Relaxed structures: In2V2O3S3

The amount of Cl in In2V2O3S3 was varied, by putting it in place of one S atom (4-fold site) in cells of 30 and 20 atoms. In each cell the atoms and the lattice relaxed.

Cl substituting for S (4-fold site) in In2V2O3S3 (C2), 11.1% Cl, spin-polarized, relaxed in PBE:
30
Lattice="-3.9834 0 5.0033 7.9692 0 5.1207 -1.9929 8.6334 -5.062" pbc="T T T"
V -1.695 7.01 -3.391
O -0.628 5.637 -2.798
O -1.518 8.521 -2.167
V -0.185 4.21 -1.695
S 1.572 5.322 -0.161
In -1.902 7.759 -0.172
S -4.404 8.199 -0.129
O 0 3.053 0
S 4.404 8.199 0.129
S -1.572 5.322 0.161
In 1.902 7.759 0.172
V 0.185 4.21 1.695
O 1.463 2.713 2.124
O 1.518 8.521 2.167
S -1.992 3.059 2.502
Cl 3.985 0.049 2.56
S 3.985 6.016 2.56
O 0.628 5.637 2.798
O 6.506 2.713 2.997
V 1.662 1.348 3.391
V 1.695 7.01 3.391
S 3.54 2.389 4.902
In 3.905 4.865 4.893
In -2.086 2.048 4.984
O 1.993 0.093 5.062
In 6.072 2.048 5.14
O 1.993 5.824 5.062
S 0.446 2.389 5.222
In 0.081 4.865 5.231
V 2.324 1.348 6.733

Cl substituting for S (4-fold site) in In2V2O3S3 (C2), 16.7% Cl, spin-polarized, relaxed in PBE:
{"group": "C2", "cell": {"a": 11.948, "b": 5.758, "c": 10.893, "beta": 111.79}, "sites": [["Cl", "2a", 0, 0.7383, 0], ["In", "4c", 0.0868, 0.3934, 0.7431], ["In", "4c", 0.0994, 0.9062, 0.2716], ["O", "4c", 0.1963, 0.2879, 0.9571], ["O", "4c", 0.2013, 0.7612, 0.4684], ["O", "4c", 0.2482, 0.731, 0.2508], ["S", "2b", 0, 0.2074, 0.5], ["S", "4c", 0.1136, 0.8265, 0.7415], ["S", "4c", 0.1165, 0.3275, 0.2324], ["V", "4c", 0.2133, 0.0172, 0.586], ["V", "4c", 0.2226, 0.5262, 0.0849]]}
